Relaxed structures: Cd5S3SeTe

Hydrostatic pressure was applied to Cd5S3SeTe. The atoms and the lattice relaxed at each pressure.

Cd5S3SeTe (Imm2), at 2 GPa, relaxed in PBE (VASP):
{"group": "Imm2", "cell": {"a": 4.288, "b": 4.288, "c": 30.019}, "sites": [["Cd", "2b", 0, 0.5, 0.1079], ["Cd", "2b", 0, 0.5, 0.3041], ["Cd", "2b", 0, 0.5, 0.4899], ["Cd", "2b", 0, 0.5, 0.7013], ["Cd", "2b", 0, 0.5, 0.8968], ["S", "2a", 0, 0, 0.4431], ["S", "2a", 0, 0, 0.6547], ["S", "2a", 0, 0, 0.8505], ["Se", "2a", 0, 0, 0.2527], ["Te", "2a", 0, 0, 0.0489]]}

Cd5S3SeTe (Imm2), at 4 GPa, relaxed in PBE (VASP):
{"group": "Imm2", "cell": {"a": 4.247, "b": 4.247, "c": 29.615}, "sites": [["Cd", "2b", 0, 0.5, 0.1081], ["Cd", "2b", 0, 0.5, 0.3042], ["Cd", "2b", 0, 0.5, 0.4897], ["Cd", "2b", 0, 0.5, 0.7013], ["Cd", "2b", 0, 0.5, 0.8968], ["S", "2a", 0, 0, 0.4431], ["S", "2a", 0, 0, 0.6548], ["S", "2a", 0, 0, 0.8506], ["Se", "2a", 0, 0, 0.2527], ["Te", "2a", 0, 0, 0.0489]]}

Cd5S3SeTe (Imm2), at 6 GPa, relaxed in PBE (VASP):
{"group": "Imm2", "cell": {"a": 4.214, "b": 4.214, "c": 29.224}, "sites": [["Cd", "2a", 0, 0, 0.1082], ["Cd", "2a", 0, 0, 0.3043], ["Cd", "2a", 0, 0, 0.4895], ["Cd", "2a", 0, 0, 0.7013], ["Cd", "2a", 0, 0, 0.8967], ["S", "2b", 0, 0.5, 0.443], ["S", "2b", 0, 0.5, 0.6548], ["S", "2b", 0, 0.5, 0.8506], ["Se", "2b", 0, 0.5, 0.2528], ["Te", "2b", 0, 0.5, 0.0489]]}

Cd5S3SeTe (Imm2), at 8 GPa, relaxed in PBE (VASP):
{"group": "Imm2", "cell": {"a": 4.19, "b": 4.19, "c": 28.809}, "sites": [["Cd", "2b", 0, 0.5, 0.1084], ["Cd", "2b", 0, 0.5, 0.3044], ["Cd", "2b", 0, 0.5, 0.4893], ["Cd", "2b", 0, 0.5, 0.7012], ["Cd", "2b", 0, 0.5, 0.8967], ["S", "2a", 0, 0, 0.4429], ["S", "2a", 0, 0, 0.6549], ["S", "2a", 0, 0, 0.8506], ["Se", "2a", 0, 0, 0.2528], ["Te", "2a", 0, 0, 0.0488]]}
